Relaxed structures: TiWCo3Al3

In TiWCo3Al3, one W atom in 4 was replaced by Cr, Mn or Hf. All runs used one cell of 32 atoms, in which the atoms and the lattice relaxed.

TiWCo3Al3 (P-4m2), spin-polarized, relaxed in r2SCAN:
{"group": "P-4m2", "cell": {"a": 3.76, "c": 7.687}, "sites": [["Al", "1c", 0.5, 0.5, 0.5], ["Al", "2g", 0, 0.5, 0.7606], ["Co", "1b", 0.5, 0.5, 0], ["Co", "2g", 0, 0.5, 0.2472], ["Ti", "1d", 0, 0, 0.5], ["W", "1a", 0, 0, 0]]}

Cr substituting for W in TiWCo3Al3 (P-4m2), 1 in 4, spin-polarized, relaxed in r2SCAN:
{"group": "I-4m2", "cell": {"a": 7.486, "c": 15.382}, "sites": [["Al", "8h", 0.2494, 0.2506, 0.75], ["Al", "8i", 0, 0.2454, 0.8824], ["Al", "8i", 0, 0.2491, 0.38], ["Co", "8g", 0.2492, 0.2492, 0.5], ["Co", "8i", 0, 0.2513, 0.6238], ["Co", "8i", 0, 0.2514, 0.1246], ["Cr", "2a", 0, 0, 0], ["Ti", "2c", 0, 0.5, 0.25], ["Ti", "2d", 0, 0.5, 0.75], ["Ti", "4e", 0, 0, 0.2503], ["W", "2b", 0, 0, 0.5], ["W", "4f", 0, 0.5, 0.0002]]}

Cr substituting for W in TiWCo3Al3 (P-4m2), 1 in 4, spin-polarized, relaxed in PBEsol:
{"group": "I-4m2", "cell": {"a": 7.438, "c": 14.786}, "sites": [["Al", "8h", 0.2498, 0.2502, 0.75], ["Al", "8i", 0, 0.2412, 0.8834], ["Al", "8i", 0, 0.2507, 0.3808], ["Co", "8g", 0.2484, 0.2484, 0.5], ["Co", "8i", 0, 0.2513, 0.1252], ["Co", "8i", 0, 0.252, 0.6266], ["Cr", "2a", 0, 0, 0], ["Ti", "2c", 0, 0.5, 0.25], ["Ti", "2d", 0, 0.5, 0.75], ["Ti", "4e", 0, 0, 0.2516], ["W", "2b", 0, 0, 0.5], ["W", "4f", 0, 0.5, 0.5016]]}

Mn substituting for W in TiWCo3Al3 (P-4m2), 1 in 4, spin-polarized, relaxed in r2SCAN:
{"group": "I-4m2", "cell": {"a": 7.471, "c": 15.43}, "sites": [["Al", "8h", 0.2493, 0.2507, 0.75], ["Al", "8i", 0, 0.2442, 0.8819], ["Al", "8i", 0, 0.2497, 0.3803], ["Co", "8g", 0.2495, 0.2495, 0], ["Co", "8i", 0, 0.2506, 0.1245], ["Co", "8i", 0, 0.2523, 0.6236], ["Mn", "2a", 0, 0, 0], ["Ti", "2c", 0, 0.5, 0.25], ["Ti", "2d", 0, 0.5, 0.75], ["Ti", "4e", 0, 0, 0.2518], ["W", "2b", 0, 0, 0.5], ["W", "4f", 0, 0.5, 0.0001]]}

Mn substituting for W in TiWCo3Al3 (P-4m2), 1 in 4, spin-polarized, relaxed in PBEsol:
{"group": "I-4m2", "cell": {"a": 7.418, "c": 14.886}, "sites": [["Al", "8h", 0.2495, 0.2505, 0.75], ["Al", "8i", 0, 0.239, 0.8836], ["Al", "8i", 0, 0.2508, 0.3808], ["Co", "8g", 0.2475, 0.2475, 0.5], ["Co", "8i", 0, 0.252, 0.6263], ["Co", "8i", 0, 0.2546, 0.1265], ["Mn", "2a", 0, 0, 0], ["Ti", "2c", 0, 0.5, 0.25], ["Ti", "2d", 0, 0.5, 0.75], ["Ti", "4e", 0, 0, 0.2524], ["W", "2b", 0, 0, 0.5], ["W", "4f", 0, 0.5, 0.5019]]}

Hf substituting for W in TiWCo3Al3 (P-4m2), 1 in 4, spin-polarized, relaxed in r2SCAN:
{"group": "I-4m2", "cell": {"a": 7.516, "c": 15.545}, "sites": [["Al", "8h", 0.2496, 0.2504, 0.75], ["Al", "8i", 0, 0.2492, 0.3799], ["Al", "8i", 0, 0.2579, 0.8777], ["Co", "8g", 0.2463, 0.2463, 0.5], ["Co", "8i", 0, 0.2477, 0.6243], ["Co", "8i", 0, 0.2544, 0.1262], ["Hf", "2a", 0, 0, 0], ["Ti", "2c", 0, 0.5, 0.25], ["Ti", "2d", 0, 0.5, 0.75], ["Ti", "4e", 0, 0, 0.2484], ["W", "2b", 0, 0, 0.5], ["W", "4f", 0, 0.5, 0.5001]]}

Hf substituting for W in TiWCo3Al3 (P-4m2), 1 in 4, spin-polarized, relaxed in PBEsol:
{"group": "I-4m2", "cell": {"a": 7.416, "c": 15.19}, "sites": [["Al", "8h", 0.2483, 0.2517, 0.75], ["Al", "8i", 0, 0.2469, 0.3794], ["Al", "8i", 0, 0.2587, 0.8783], ["Co", "8g", 0.2446, 0.2446, 0.5], ["Co", "8i", 0, 0.246, 0.6238], ["Co", "8i", 0, 0.2614, 0.1289], ["Hf", "2a", 0, 0, 0], ["Ti", "2c", 0, 0.5, 0.25], ["Ti", "2d", 0, 0.5, 0.75], ["Ti", "4e", 0, 0, 0.2461], ["W", "2b", 0, 0, 0.5], ["W", "4f", 0, 0.5, 0.0008]]}
